Relaxed structures: LuTaO4

One point defect at a time was put into LuTaO4: Ta vacancy; O interstitial. The perfect cell has 24 atoms. Its lattice was held, and the atoms relaxed.

A neutral Ta vacancy in LuTaO4 (P2/c), 24-atom cell, spin-polarized, relaxed in r2SCAN (VASP):
23
Lattice="-4.5293 0 -5.201 5.0674 5.4229 -0.0224 5.0674 -5.4229 -0.0224" pbc="T T T"
O -0.81 -3.013 -5.124
O -3.367 0.241 -4.804
O 1.771 0.393 -4.736
Lu 0.5 -1.332 -3.963
Lu 5.374 -1.332 -3.895
Ta 2.937 1.627 -3.929
O 4.104 0.393 -3.122
O -0.893 0.241 -3.008
O 1.617 2.409 -2.711
O 1.523 -2.894 -2.593
O 4.03 2.999 -2.583
O 4.007 -2.354 -2.43
O 6.538 -0.398 -2.196
O 1.476 -0.364 -2.074
Ta 2.672 3.798 -1.355
Lu 5.202 -4.047 -1.328
Ta 2.664 -1.625 -1.279
Lu 5.202 1.203 -1.328
O 8.928 -0.364 -0.583
O 3.866 -0.398 -0.46
O 6.397 -2.354 -0.227
O 6.374 2.999 -0.074
O 3.813 2.528 -0.041

A neutral Ta vacancy in LuTaO4 (P2/c), 24-atom cell, spin-polarized, relaxed in PBEsol (VASP):
23
Lattice="-4.5084 0 -5.1687 5.0564 5.3864 -0.033 5.0564 -5.3864 -0.033" pbc="T T T"
O -0.804 -2.976 -5.094
O -3.368 0.172 -4.847
O 1.754 0.366 -4.699
Lu 0.496 -1.337 -3.928
Lu 5.383 -1.337 -3.907
Ta 2.939 1.595 -3.918
O 4.125 0.366 -3.136
O -0.867 0.172 -2.922
O 1.626 2.411 -2.709
O 1.57 -2.818 -2.579
O 4.037 2.934 -2.594
O 4.021 -2.329 -2.402
O 6.513 -0.393 -2.178
O 1.496 -0.283 -2.045
Ta 2.713 3.749 -1.366
Lu 5.193 -4.01 -1.333
Ta 2.618 -1.637 -1.268
Lu 5.193 1.229 -1.333
O 8.891 -0.283 -0.622
O 3.874 -0.393 -0.489
O 6.366 -2.329 -0.265
O 3.76 2.569 -0.055
O 6.35 2.934 -0.073

A neutral O interstitial in LuTaO4 (P2/c), 24-atom cell, relaxed in r2SCAN (VASP):
25
Lattice="-4.5293 0 -5.201 5.0674 5.4229 -0.0224 5.0674 -5.4229 -0.0224" pbc="T T T"
O -0.857 -3.085 -5.213
O 1.932 -2.344 -5.161
O -0.736 2.405 -5.127
O 1.915 3.225 -5.103
O 1.712 0.5 -4.761
O 1.327 -4.794 -4.413
Lu 0.346 -1.293 -3.983
Lu 5.38 -1.331 -3.858
Ta 2.914 1.645 -3.922
Ta 2.97 -3.692 -3.845
O -1.001 0.393 -3.13
O 4.083 0.411 -3.134
O 3.951 -2.413 -2.581
O 1.596 2.335 -2.596
O 3.985 3.025 -2.598
O 1.643 -3.089 -2.471
O 1.431 -0.497 -2.289
O 6.527 -0.493 -2.102
Ta 2.565 -1.582 -1.278
Lu 0.084 1.243 -1.334
Lu 5.159 1.232 -1.342
Ta 2.674 3.758 -1.299
O 4.015 -0.546 -0.646
O 8.95 -0.462 -0.558
O 1.913 0.45 -0.142

A neutral O interstitial in LuTaO4 (P2/c), 24-atom cell, relaxed in PBEsol (VASP):
25
Lattice="-4.5084 0 -5.1687 5.0564 5.3864 -0.033 5.0564 -5.3864 -0.033" pbc="T T T"
O -0.845 -3.054 -5.187
O 1.924 -2.347 -5.158
O -0.727 2.394 -5.1
O 1.905 3.185 -5.095
O 1.717 0.479 -4.745
O 1.34 -4.778 -4.398
Lu 0.357 -1.289 -3.967
Ta 2.916 1.635 -3.911
Ta 2.971 -3.667 -3.831
Lu 5.377 -1.33 -3.843
O -0.99 0.377 -3.108
O 4.095 0.4 -3.131
O 3.95 -2.399 -2.564
O 1.592 2.333 -2.596
O 3.984 2.998 -2.591
O 1.632 -3.05 -2.479
O 1.432 -0.47 -2.292
O 6.514 -0.471 -2.1
Ta 2.556 -1.564 -1.273
Lu 0.092 1.242 -1.323
Lu 5.156 1.234 -1.347
Ta 2.672 3.731 -1.296
O 4.013 -0.528 -0.651
O 8.941 -0.45 -0.572
O 1.917 0.423 -0.144
